Computed properties of NaAuClBr (R3m)

NaAuClBr was derived from NaAgClBr (R3m; itself made from AgCl by substitution) by replacing Ag by Au.

How was it computed?
We optimised the atoms and lattice with plane-wave PBE in VASP, keeping the symmetry. We then ran the hybrid HSE06@PBE (GPAW) and PBE+SOC (GPAW) on the result. For comparison we relaxed it with the machine-learned potential MACE-MPA-0.

Computing times, on virtual CPUs of a shared server
Method | k-points | One run
PBE (VASP) | 8×8×8 | not given
PBE+SOC (GPAW) | 8×8×8 | 3.9 min on 2 CPUs
r2SCAN (VASP) | 8×8×8 | not given
HSE06@PBE (GPAW) | 4×4×4 | 2.9 min on 2 CPUs
MACE-MPA-0 | n/a | under 1 s on 1 CPU
One run is the wall time to compute the 4-atom cell from scratch, at fixed geometry with those k-points, plus any analysis of its bands, orbitals and charges, which differs between methods.

An atom moved by 1.2 Å as the cell relaxed, so its bonds may not be those that it was built with. A machine-learned potential finds that this structure, once disturbed, distorts and gains at least 88 meV per atom. The formation energy's elemental references include the Br2 molecule.

Where are the atoms?
The crystal is trigonal (R3m). Its primitive cell in extended XYZ format, in Å:
4
Lattice="-2.2576 3.9102 0 -2.2576 -3.9102 0 2.2576 -1.3034 6.897" pbc="T T T"
Na -2.258 -1.303 5.805
Cl 0 0 6.364
Br -2.258 -1.303 2.778
Au -2.258 1.303 2.295

Na has 1 Br at 3.03 and 3 Cl at 2.67 Å; Au has 3 Br at 2.65 and 1 Cl at 2.83 Å.

What does the calculation predict?
Band gap (eV): PBE gives 0.10, HSE06@PBE gives 1.07, PBE+SOC gives 0.00
Formation energy (eV/atom): PBE gives −0.836, MACE-MPA-0 gives −0.928
Volume per atom (Å³): PBE gives 30.44, MACE-MPA-0 gives 30.62
Bulk modulus (GPa): MACE-MPA-0 gives 23
Highest TO phonon at Γ (cm⁻¹): PBE gives 214, MACE-MPA-0 gives 214

The PBE gap is so narrow that the bands may be crossed or inverted.

What is known of its stability?
At 0 K, PBE finds a vibration that is very soft or unstable, though local-orbital PBE in the program SIESTA finds no imaginary vibration at the zone centre.